Relaxed structures: TiCo2Be

Films of TiCo2Be with (110) faces were cut to different thicknesses. Each has the bulk's composition, and bare surfaces. The in-plane lattice was held at the bulk's, and all atoms relaxed.

The (110) surface of TiCo2Be (Fm-3m), 3.9 Å film, relaxed in PBE (VASP):
8
Lattice="3.9458 0 0 0 5.5802 0 0 0 14.9737" pbc="T T F"
Ti 1.973 0 6.368
Co 0 1.555 6.631
Co 0 4.025 6.631
Be 1.973 2.79 6.687
Be 0 0 8.287
Co 1.973 1.235 8.343
Co 1.973 4.345 8.343
Ti 0 2.79 8.605

The (110) surface of TiCo2Be (Fm-3m), 5.9 Å film, relaxed in PBE (VASP):
12
Lattice="3.9458 0 0 0 5.5802 0 0 0 16.9473" pbc="T T F"
Ti 1.973 0 6.436
Co 0 1.476 6.582
Be 1.973 2.79 6.585
Co 0 4.104 6.582
Be 0 0 8.474
Co 1.973 1.324 8.474
Ti 0 2.79 8.474
Co 1.973 4.256 8.474
Co 0 1.476 10.365
Be 1.973 2.79 10.362
Co 0 4.104 10.365
Ti 1.973 0 10.511

The (110) surface of TiCo2Be (Fm-3m), 7.9 Å film, relaxed in PBE (VASP):
16
Lattice="3.9458 0 0 0 5.5802 0 0 0 18.921" pbc="T T F"
Ti 1.973 0 6.397
Co 0 1.502 6.591
Be 1.973 2.79 6.561
Co 0 4.078 6.591
Be 0 0 8.406
Co 1.973 1.363 8.409
Co 1.973 4.218 8.409
Ti 0 2.79 8.532
Ti 1.973 0 10.389
Co 0 1.428 10.512
Be 1.973 2.79 10.515
Co 0 4.153 10.512
Co 1.973 1.288 12.33
Co 1.973 4.292 12.33
Be 0 0 12.36
Ti 0 2.79 12.524
